Monoclinic AgSn2As3 from first principles

The starting structure is a calculated one from the Alexandria database (agm005893019).

Method
PBEsol: plane-wave DFT (our DFT code), gave the structure
PET-MAD-S 1.6: machine-learned potential, relaxed for itself
r2SCAN: meta-GGA DFT (our DFT code), relaxed for itself
B3LYP: hybrid DFT (our DFT code), relaxed for itself

Computing times, on virtual CPUs of a shared Intel Xeon server
Method | k-points | One run
PBEsol (our DFT code) | 5×5×4 | 2.4 min on 2 CPUs
r2SCAN (our DFT code) | 5×5×4 | 1.7 min on 2 CPUs
HSE06 (VASP) | 3×3×2 | not given
B3LYP (our DFT code) | 3×3×3 | 2.5 min on 4 CPUs
PET-MAD-S 1.6 | n/a | under 1 s on 1 CPU
One run is the wall time to compute the 12-atom cell from scratch, at fixed geometry with those k-points, plus any analysis of its bands, orbitals and charges, which differs between methods. Semilocal runs correct the energies, forces and stresses of B3LYP (our DFT code) for a coarse k-mesh, and a single run's time leaves them out.

B3LYP is a global hybrid with parameters that were fitted to molecules.

Structure
{"space_group": "Cc (No. 9)", "abc_angstrom": [7.336, 12.81, 7.385], "angles": [90, 109.19, 90], "sites": [["As", "4a", 0.3699, 0.0811, 0.1325], ["As", "4a", 0.3904, 0.748, 0.1297], ["As", "4a", 0.4015, 0.4219, 0.1395], ["Ag", "4a", 0.4997, 0.4151, 0.499], ["Sn", "4a", 0.0054, 0.2499, 0.5125], ["Sn", "4a", 0.0274, 0.4187, 0.014]]}

Ag has 4 As at 2.51 to 2.57 Å; Sn has 4 As at 2.59 to 2.67 Å.

Properties
Property | Method and value
Formation energy (eV/atom) | PBEsol gives 0.015, PET-MAD-S 1.6 gives −0.024, r2SCAN gives −0.049
Volume per atom (Å³) | PBEsol gives 27.31, PET-MAD-S 1.6 gives 27.90, r2SCAN gives 27.76, B3LYP gives 29.39
Bulk modulus (GPa) | PBEsol gives 57, PET-MAD-S 1.6 gives 53, r2SCAN gives 56
Shear modulus (GPa) | PBEsol gives 20, PET-MAD-S 1.6 gives 18, r2SCAN gives 23
Debye temperature from elasticity (K) | PBEsol gives 207, PET-MAD-S 1.6 gives 198, r2SCAN gives 222

It has no band gap in PBEsol.

Stability
At 0 K, PBEsol finds no imaginary vibration at the zone centre.